Computed properties of Ni3MgO4 (Pm-3n)

This crystal was derived from Pd3ZnO4 (Pm-3n; itself made from CdPd3O4 by substitution) by replacing Pd by Ni, then replacing Zn by Mg.

Structure relaxed by PBE in a DFT program. Relaxed separately: the machine-learned potential PET-OMat-S and r2SCAN.

Computing times, on virtual CPUs of a shared Intel Xeon (Granite Rapids) server
Method | k-points | One run
PBE | 6×6×6 | 61 s on 1 CPU
r2SCAN | 6×6×6 | 2 min on 1 CPU
PET-OMat-S | n/a | under 1 s on 1 CPU
One run is the wall time to compute the 16-atom cell from scratch, at fixed geometry with those k-points, plus any analysis of its bands, orbitals and charges, which differs between methods.

A machine-learned potential finds that this structure, once disturbed, distorts and gains at least 37 meV per atom. The density of states is a broadened average over interpolated bands, and can be 20% or more from the value at the Fermi level itself. The properties listed below are for a state with no moment on Ni.

The crystal is cubic (Pm-3n). Its primitive cell in POSCAR format:
Ni3MgO4
1.0
5.3402 0 0
0 5.3402 0
0 0 5.3402
O Mg Ni
8 2 6
Direct
0.75 0.25 0.25
0.25 0.25 0.75
0.25 0.75 0.25
0.75 0.75 0.75
0.25 0.75 0.75
0.75 0.75 0.25
0.25 0.25 0.25
0.75 0.25 0.75
0.5 0.5 0.5
0 0 0
0.75 0 0.5
0.5 0.75 0
0 0.5 0.75
0 0.5 0.25
0.25 0 0.5
0.5 0.25 0

Property | PBE | PET-OMat-S | r2SCAN
Formation energy (eV/atom) | −1.237 | n/a | −1.483
Volume per atom (Å³) | 9.52 | 9.77 | 9.19
Bulk modulus (GPa) | 194 | 158 | n/a
Density of states within 0.4 eV of E_F (states/eV per atom) | 0.33 | n/a | 0.24
Shear modulus (GPa) | 72 | 34 | n/a
Highest phonon at Γ (cm⁻¹) | 620 | 624 | n/a

It has no band gap in PBE, and the states at the Fermi level are mainly Ni d. The force field rigid-ion Morse disagrees on the volume per atom, giving 11.00 Å³.

At 0 K, PBE finds it unstable, with imaginary vibration at the zone centre (down to 196i cm⁻¹).